Computed properties of NaIn2Br3 (Immm)

NaIn2Br3 was built from NaIn2I3 (Immm) by replacing I by Br.

Structure relaxed by r2SCAN in our DFT code. Also run on that structure: the hybrid HSE06 (VASP). Relaxed separately: PBEsol (VASP) and the machine-learned potential PET-MAD-S 1.6.

Computing times, on virtual CPUs of a shared AMD EPYC server
Method | k-points | One run
r2SCAN (our DFT code) | 5×5×5 | 36 s on 1 CPU
PBEsol (VASP) | 5×5×5 | not given
r2SCAN+rVV10 (VASP) | 5×5×5 | not given
HSE06 (VASP) | 3×3×3 | not given
PET-MAD-S 1.6 | n/a | under 1 s on 1 CPU
One run is the wall time to compute the 6-atom cell from scratch, at fixed geometry with those k-points, plus any analysis of its bands, orbitals and charges, which differs between methods.

The formation energy's elemental references include the Br2 molecule.

{"space_group": "Immm (No. 71)", "abc_angstrom": [4.329, 6.398, 14.274], "angles": [90, 90, 90], "sites": [["Na", "2a", 0, 0, 0], ["In", "4i", 0, 0, 0.3329], ["Br", "2d", 0, 0.5, 0], ["Br", "4j", 0.5, 0, 0.1411]]}

Na has 6 Br at 2.96 to 3.20 Å; In has 6 Br at 3.22 to 3.49 Å.

Property | Method and value
Band gap (eV) | r2SCAN gives 1.79, HSE06 gives 2.16, PBEsol gives 1.38
Formation energy (eV/atom) | r2SCAN gives −1.156, PBEsol gives −1.004, PET-MAD-S 1.6 gives −1.157
Volume per atom (Å³) | r2SCAN gives 32.94, PBEsol gives 31.59, PET-MAD-S 1.6 gives 32.97
Mean static permittivity | r2SCAN gives 26.4, PBEsol gives 18.9
Harmonic-mean electron mass (m_e) | r2SCAN gives 0.436, PBEsol gives 0.386
Harmonic-mean hole mass (m_e) | r2SCAN gives 0.58, PBEsol gives 0.51
Long-wavelength refractive index | r2SCAN gives 2.18, PBEsol gives 2.35

In r2SCAN the gap is indirect; the valence edge is mainly Br p and In s; the conduction edge is mainly In p. BLYP in our DFT code disagrees on the volume per atom, giving 37.21 Å³.

At 0 K, r2SCAN finds it unstable, with imaginary vibration at the zone centre (down to 27i cm⁻¹).